Relaxed structures: SnSi5C6

In SnSi5C6, every Sn atom was replaced by Ge or Pb. Each began in the structure of SnSi5C6, and the atoms and the lattice relaxed within its symmetry.

SnSi5C6 (P-4m2), relaxed in LDA (GPAW):
{"group": "P-4m2", "cell": {"a": 3.138, "c": 13.378}, "sites": [["C", "2g", 0, 0.5, 0.0797], ["C", "2g", 0, 0.5, 0.396], ["C", "2g", 0, 0.5, 0.7609], ["Si", "1a", 0, 0, 0], ["Si", "2e", 0, 0, 0.319], ["Si", "2f", 0.5, 0.5, 0.1594], ["Sn", "1c", 0.5, 0.5, 0.5]]}

SnSi5C6 (P-4m2), relaxed in r2SCAN+D3(BJ) (VASP):
{"group": "P-4m2", "cell": {"a": 3.144, "c": 13.426}, "sites": [["C", "2g", 0, 0.5, 0.0795], ["C", "2g", 0, 0.5, 0.3949], ["C", "2g", 0, 0.5, 0.7615], ["Si", "1a", 0, 0, 0], ["Si", "2e", 0, 0, 0.3183], ["Si", "2f", 0.5, 0.5, 0.159], ["Sn", "1c", 0.5, 0.5, 0.5]]}

GeSi5C6 (P-4m2), relaxed in LDA (GPAW):
{"group": "P-4m2", "cell": {"a": 3.093, "c": 13.11}, "sites": [["C", "2g", 0, 0.5, 0.0822], ["C", "2g", 0, 0.5, 0.4098], ["C", "2g", 0, 0.5, 0.7533], ["Ge", "1c", 0.5, 0.5, 0.5], ["Si", "1a", 0, 0, 0], ["Si", "2e", 0, 0, 0.3288], ["Si", "2f", 0.5, 0.5, 0.1645]]}

GeSi5C6 (P-4m2), relaxed in r2SCAN+D3(BJ) (VASP):
{"group": "P-4m2", "cell": {"a": 3.096, "c": 13.124}, "sites": [["C", "2g", 0, 0.5, 0.0822], ["C", "2g", 0, 0.5, 0.4098], ["C", "2g", 0, 0.5, 0.7533], ["Ge", "1c", 0.5, 0.5, 0.5], ["Si", "1a", 0, 0, 0], ["Si", "2e", 0, 0, 0.3288], ["Si", "2f", 0.5, 0.5, 0.1644]]}

PbSi5C6 (P-4m2), relaxed in PBEsol (our DFT code):
{"group": "P-4m2", "cell": {"a": 3.172, "c": 13.604}, "sites": [["C", "2g", 0, 0.5, 0.0783], ["C", "2g", 0, 0.5, 0.3877], ["C", "2g", 0, 0.5, 0.765], ["Pb", "1c", 0.5, 0.5, 0.5], ["Si", "1a", 0, 0, 0], ["Si", "2e", 0, 0, 0.3137], ["Si", "2f", 0.5, 0.5, 0.1566]]}

PbSi5C6 (P-4m2), relaxed in LDA (GPAW):
{"group": "P-4m2", "cell": {"a": 3.155, "c": 13.525}, "sites": [["C", "2g", 0, 0.5, 0.0785], ["C", "2g", 0, 0.5, 0.3887], ["C", "2g", 0, 0.5, 0.7645], ["Pb", "1c", 0.5, 0.5, 0.5], ["Si", "1a", 0, 0, 0], ["Si", "2e", 0, 0, 0.3143], ["Si", "2f", 0.5, 0.5, 0.157]]}

PbSi5C6 (P-4m2), relaxed in r2SCAN+D3(BJ) (VASP):
{"group": "P-4m2", "cell": {"a": 3.162, "c": 13.585}, "sites": [["C", "2g", 0, 0.5, 0.0782], ["C", "2g", 0, 0.5, 0.3872], ["C", "2g", 0, 0.5, 0.7653], ["Pb", "1c", 0.5, 0.5, 0.5], ["Si", "1a", 0, 0, 0], ["Si", "2e", 0, 0, 0.3134], ["Si", "2f", 0.5, 0.5, 0.1565]]}

GeSi5C6 (P-4m2), held on the lattice of SnSi5C6, relaxed in LDA (GPAW):
{"group": "P-4m2", "cell": {"a": 3.138, "c": 13.378}, "sites": [["C", "2g", 0, 0.5, 0.0823], ["C", "2g", 0, 0.5, 0.4099], ["C", "2g", 0, 0.5, 0.7532], ["Ge", "1c", 0.5, 0.5, 0.5], ["Si", "1a", 0, 0, 0], ["Si", "2e", 0, 0, 0.329], ["Si", "2f", 0.5, 0.5, 0.1645]]}

GeSi5C6 (P-4m2), held on the lattice of SnSi5C6, relaxed in r2SCAN+D3(BJ) (VASP):
{"group": "P-4m2", "cell": {"a": 3.144, "c": 13.426}, "sites": [["C", "2g", 0, 0.5, 0.0822], ["C", "2g", 0, 0.5, 0.4098], ["C", "2g", 0, 0.5, 0.7532], ["Ge", "1c", 0.5, 0.5, 0.5], ["Si", "1a", 0, 0, 0], ["Si", "2e", 0, 0, 0.329], ["Si", "2f", 0.5, 0.5, 0.1645]]}
